Relaxed structures: SrCrF5

One point defect at a time was put into SrCrF5: F vacancy (site 1 of 3); F interstitial. The perfect cell has 28 atoms. Its lattice was held, and the atoms relaxed.

A neutral F vacancy (site 1 of 3) in SrCrF5 (C2/c), 28-atom cell, spin-polarized, relaxed in r2SCAN:
27
Lattice="0 -6.7148 0 -1.4263 3.3574 -7.0184 9.296 0 0.02" pbc="T T T"
Cr 3.22 0.009 -6.992
Cr 7.854 3.333 -6.996
F 3 -1.888 -6.841
F 7.635 1.44 -6.805
F 0.257 -3.518 -6.229
F 4.837 -0.124 -6.05
Sr 2.416 -3.565 -5.256
F 7.064 -2.943 -5.246
Sr 7.064 -0.34 -5.246
F -0.004 -0.124 -4.463
F 4.575 -3.518 -4.283
F 1.832 -1.888 -3.671
F 6.494 1.44 -3.687
Cr 6.274 -3.382 -3.497
Cr 1.613 0.009 -3.521
F 1.438 -4.799 -3.403
F 6.066 -1.487 -3.286
F 3.349 0.181 -2.828
F 7.974 -3.236 -2.72
F 5.497 -3.79 -1.76
Sr 0.809 -3.058 -1.746
F 0.762 -0.432 -1.734
Sr 5.45 0.299 -1.748
F 7.581 0.122 -0.754
F 2.909 -3.177 -0.666
F 0.193 -4.845 -0.208
F 4.82 -1.441 -0.091

A neutral F vacancy (site 1 of 3) in SrCrF5 (C2/c), 28-atom cell, spin-polarized, relaxed in PBEsol:
27
Lattice="0 -6.6895 0 -1.4191 3.3447 -6.9943 9.2498 0 0.0198" pbc="T T T"
Cr 3.208 0.011 -6.981
Cr 7.814 3.319 -6.969
F 3.003 -1.884 -6.819
F 7.607 1.429 -6.777
F 0.261 -3.493 -6.208
F 4.818 -0.105 -6.036
Sr 2.404 -3.541 -5.238
F 7.029 -2.915 -5.228
Sr 7.029 -0.339 -5.228
F -0.01 -0.105 -4.44
F 4.548 -3.493 -4.268
F 1.806 -1.884 -3.658
F 6.451 1.429 -3.68
Cr 6.244 -3.37 -3.488
Cr 1.6 0.011 -3.495
F 1.45 -4.774 -3.391
F 6.048 -1.478 -3.272
F 3.338 0.164 -2.819
F 7.941 -3.237 -2.715
F 5.473 -3.79 -1.759
Sr 0.801 -3.048 -1.738
F 0.755 -0.445 -1.723
Sr 5.426 0.297 -1.745
F 2.889 -3.181 -0.664
F 7.537 0.108 -0.747
F 0.18 -4.823 -0.211
F 4.777 -1.429 -0.092

A neutral F vacancy (site 1 of 3) in SrCrF5 (C2/c), 28-atom cell, spin-polarized, relaxed in r2SCAN+rVV10:
27
Lattice="0 -6.6868 0 -1.4213 3.3434 -6.9874 9.2702 0 0.0185" pbc="T T T"
Cr 3.203 0.008 -6.943
F 2.928 -1.883 -6.827
F 7.575 1.433 -6.793
F 0.254 -3.549 -6.195
F 4.814 -0.191 -6.006
Sr 2.41 -3.566 -5.234
F 7.045 -2.93 -5.224
Sr 7.045 -0.344 -5.224
F 0.006 -0.191 -4.461
F 4.567 -3.549 -4.272
F 6.516 1.433 -3.656
F 1.892 -1.883 -3.64
Cr 6.254 -3.367 -3.477
Cr 1.618 0.008 -3.524
F 1.377 -4.781 -3.407
F 6.008 -1.479 -3.282
F 3.348 0.25 -2.841
F 7.944 -3.174 -2.696
F 5.472 -3.773 -1.743
Sr 0.809 -3.039 -1.742
F 0.77 -0.43 -1.736
Sr 5.433 0.305 -1.738
F 7.568 0.17 -0.766
F 2.894 -3.093 -0.639
F 0.234 -4.822 -0.198
F 4.865 -1.437 -0.073
Cr 9.258 -0.024 0.016

A neutral F interstitial in SrCrF5 (C2/c), 28-atom cell, spin-polarized, relaxed in r2SCAN:
29
Lattice="0 -6.7148 0 -1.4263 3.3574 -7.0184 9.296 0 0.02" pbc="T T T"
Cr -1.332 -3.283 -6.979
Cr 3.42 0.096 -6.693
F 7.735 1.541 -6.747
F 3.166 -1.784 -6.633
F 0.433 -3.463 -6.353
Sr 6.845 -0.27 -5.361
F 2.047 0.547 -5.289
F 7.373 -2.828 -5.166
Sr 2.516 -3.601 -5.146
F 4.407 0.214 -5.129
F 4.907 -3.293 -4.737
F -0.237 -0.121 -4.212
F 6.603 1.528 -3.755
F 1.786 -1.803 -3.672
Cr 6.346 -3.317 -3.559
Cr 1.48 0.089 -3.492
F 1.306 -4.728 -3.27
F 6.11 -1.435 -3.276
F 3.168 0.257 -2.653
F 7.944 -3.205 -2.633
F 5.136 -3.801 -2.297
F 0.74 -0.381 -1.743
Sr 5.477 0.426 -1.736
Sr 0.941 -2.962 -1.649
F 3.302 -3.179 -0.721
F 7.648 0.243 -0.616
F 6.516 -3.614 -0.32
F 0.308 -4.752 -0.174
F 5.013 -1.392 -0.012

A neutral F interstitial in SrCrF5 (C2/c), 28-atom cell, spin-polarized, relaxed in PBEsol:
29
Lattice="0 -6.6895 0 -1.4191 3.3447 -6.9943 9.2498 0 0.0198" pbc="T T T"
Cr -1.329 -3.266 -6.96
Cr 3.404 0.097 -6.665
F 7.712 1.537 -6.722
F 3.166 -1.789 -6.625
F 0.422 -3.424 -6.328
Sr 6.795 -0.265 -5.347
F 2.02 0.556 -5.254
F 7.326 -2.806 -5.17
Sr 2.5 -3.575 -5.137
F 4.388 0.197 -5.095
F 4.862 -3.3 -4.704
F -0.236 -0.103 -4.18
F 1.761 -1.793 -3.661
F 6.579 1.507 -3.743
Cr 6.318 -3.315 -3.551
Cr 1.474 0.094 -3.477
F 1.318 -4.704 -3.251
F 6.084 -1.432 -3.272
F 7.925 -3.198 -2.639
F 3.148 0.239 -2.639
F 5.125 -3.812 -2.282
F 0.743 -0.387 -1.733
Sr 5.45 0.417 -1.737
Sr 0.938 -2.952 -1.644
F 3.274 -3.167 -0.72
F 7.615 0.228 -0.632
F 6.503 -3.569 -0.312
F 0.292 -4.729 -0.182
F 4.977 -1.372 -0.004

A neutral F interstitial in SrCrF5 (C2/c), 28-atom cell, spin-polarized, relaxed in r2SCAN+rVV10:
29
Lattice="0 -6.6868 0 -1.4213 3.3434 -6.9874 9.2702 0 0.0185" pbc="T T T"
Cr -1.305 -3.271 -6.932
Cr 3.389 0.09 -6.674
F 7.709 1.53 -6.706
F 3.119 -1.785 -6.592
F 0.462 -3.478 -6.325
Sr 6.807 -0.279 -5.347
F 2.021 0.541 -5.28
Sr 2.543 -3.608 -5.104
F 7.406 -2.81 -5.117
F 4.387 0.254 -5.117
F 4.934 -3.247 -4.763
F -0.251 -0.144 -4.189
F 1.796 -1.8 -3.659
F 6.594 1.525 -3.741
Cr 6.338 -3.293 -3.543
Cr 1.466 0.086 -3.481
F 1.269 -4.708 -3.264
F 6.096 -1.415 -3.252
F 3.157 0.284 -2.656
F 7.914 -3.191 -2.582
F 5.089 -3.772 -2.317
F 0.74 -0.384 -1.732
Sr 5.471 0.448 -1.716
Sr 0.936 -2.947 -1.64
F 3.272 -3.171 -0.738
F 7.641 0.26 -0.589
F 6.473 -3.661 -0.331
F 0.339 -4.731 -0.159
F 4.999 -1.391 -0.038
